Relaxed structures: Mg2SnSiN4

One point defect at a time was put into Mg2SnSiN4: N vacancy; Mg vacancy (site 2 of 2); Sn interstitial. The perfect cell has 32 atoms. Its lattice was held, and the atoms relaxed.

A neutral N vacancy in Mg2SnSiN4 (I-4), 32-atom cell, spin-polarized, relaxed in PBEsol (VASP):
31
Lattice="4.7108 4.7108 0 -4.7108 4.7108 0 0 -4.7108 8.7984" pbc="T T T"
N -1.331 1.012 1.219
N 1.32 3.623 1.248
N -3.363 3.69 1.203
N -1.259 5.759 1.174
Si -2.269 4.692 2.128
Mg -0.064 2.352 2.19
Si 2.358 4.686 2.227
Mg 0.021 7.094 2.228
N -1.321 3.686 3.205
N 3.402 3.684 3.219
N 1.321 5.736 3.19
Sn 0.073 0.17 4.334
Mg -2.375 2.354 4.427
Sn 0.016 4.709 4.405
Mg 2.392 2.39 4.452
N 0.986 -1.293 5.576
N 3.672 1.294 5.604
N 1.009 3.372 5.615
N -1.099 1.317 5.683
Si -0.008 -2.342 6.576
Mg -2.364 -0.014 6.609
Mg 2.334 -0.02 6.572
Si -0.039 2.341 6.612
N -1.05 -1.344 7.592
N -3.691 1.332 7.579
N 1.034 1.31 7.573
N -1.042 3.402 7.609
Mg 0.002 -4.704 8.792
Mg 0.03 -0.03 8.77
Sn -2.356 2.342 8.785
Sn 2.347 2.323 8.784

A neutral Mg vacancy (site 2 of 2) in Mg2SnSiN4 (I-4), 32-atom cell, spin-polarized, relaxed in PBEsol (VASP):
{"group": "I-4", "cell": {"a": 6.662, "c": 17.597}, "sites": [["Mg", "2a", 0, 0, 0], ["Mg", "2c", 0, 0.5, 0.25], ["Mg", "2d", 0, 0.5, 0.75], ["Mg", "8g", 0.2487, 0.7493, 0.8742], ["N", "8g", 0.0011, 0.7802, 0.6937], ["N", "8g", 0.0015, 0.6942, 0.4377], ["N", "8g", 0.0017, 0.2799, 0.9428], ["N", "8g", 0.002, 0.7815, 0.1944], ["Si", "4e", 0, 0, 0.2503], ["Si", "4f", 0, 0.5, 0.5031], ["Sn", "8g", 0.2489, 0.2493, 0.3746]]}

A neutral Sn interstitial in Mg2SnSiN4 (I-4), 32-atom cell, relaxed in PBEsol (VASP):
33
Lattice="4.7108 4.7108 0 -4.7108 4.7108 0 0 -4.7108 8.7984" pbc="T T T"
Sn -2.211 2.416 0.023
N -1.322 0.928 1.226
N 1.44 3.492 1.224
N -3.469 3.681 1.239
Mg -0.058 4.652 1.645
N -1.528 5.946 1.589
Mg 0.09 2.062 2.184
Si 2.435 4.588 2.19
Si -2.527 4.707 2.299
Mg -0.078 7.236 2.305
N -1.266 3.584 2.961
N 1.207 5.618 3.015
N 3.337 3.688 3.328
N 1.228 0.897 3.409
Mg -2.3 2.244 4.124
Sn -0.057 4.556 4.32
Mg 2.352 2.303 4.477
Sn -0.088 -0.122 4.625
N 1.246 -1.501 5.43
N 3.71 1.144 5.464
N -1.067 1.433 5.541
N 0.986 3.389 5.543
Si 0.047 -2.456 6.307
Mg -2.611 0.179 6.356
N -1.118 -1.209 6.453
Mg 2.429 -0.098 6.52
Si -0.018 2.408 6.536
N 1.156 1.349 7.421
N -3.853 1.378 7.573
N -1.016 3.377 7.592
Sn -0.486 0.001 7.974
Sn -2.304 2.206 8.708
Mg -0.033 4.681 8.763
